Monoclinic La2Si2O7 from first principles

This crystal was modelled from Y2Si2O7 (P21/m) by replacing Y by La.

Method
Structure relaxed by r2SCAN in a DFT program. Also run on that structure: the hybrid HSE06. Relaxed separately: PBEsol.

Computing times, on virtual CPUs of a shared Intel Xeon (Granite Rapids) server
Method | k-points | One run
r2SCAN | 5×3×3 | 3.4 min on 1 CPU
PBEsol | 5×3×3 | 2.5 min on 1 CPU
r2SCAN+D3(BJ) | 5×3×3 | 77 s on 1 CPU
HSE06 | 3×2×2 | 7.4 min on 2 CPUs
One run is the wall time to compute the 22-atom cell from scratch, at fixed geometry with those k-points, plus any analysis of its bands, orbitals and charges, which differs between methods.

Structure
data_La2Si2O7
_symmetry_space_group_name_H-M 'P21/m'
_symmetry_Int_Tables_number 11
_cell_length_a 5.125
_cell_length_b 8.666
_cell_length_c 7.614
_cell_angle_alpha 90
_cell_angle_beta 105.49
_cell_angle_gamma 90
loop_
_atom_site_label
_atom_site_fract_x
_atom_site_fract_y
_atom_site_fract_z
O1 0.2933 0.5943 0.0464
O2 0.1871 0.0914 0.4134
O3 0.5104 0.25 0.6628
O4 0.5852 0.25 0.3253
O5 0.0508 0.25 0.804
Si1 0.2343 0.75 0.1459
Si2 0.3601 0.25 0.4382
La1 0.2566 0.0032 0.7488

La has 7 O at 2.38 to 2.67 Å; Si has 4 O at 1.61 to 1.68 Å.

Stability
At 0 K, r2SCAN finds no imaginary vibration at the zone centre.

Properties
Property | Method and value
Band gap (eV) | r2SCAN gives 5.48, HSE06 gives 6.69, PBEsol gives 4.90
Formation energy (eV/atom) | r2SCAN gives −3.469, PBEsol gives −3.262
Volume per atom (Å³) | r2SCAN gives 14.81, PBEsol gives 14.62
Mean static permittivity | r2SCAN gives 10.8, PBEsol gives 11.1
Bulk modulus (GPa) | PBEsol gives 99
Harmonic-mean electron mass (m_e) | r2SCAN gives 0.889, PBEsol gives 0.722

In r2SCAN the gap is direct; the valence edge is mainly O p.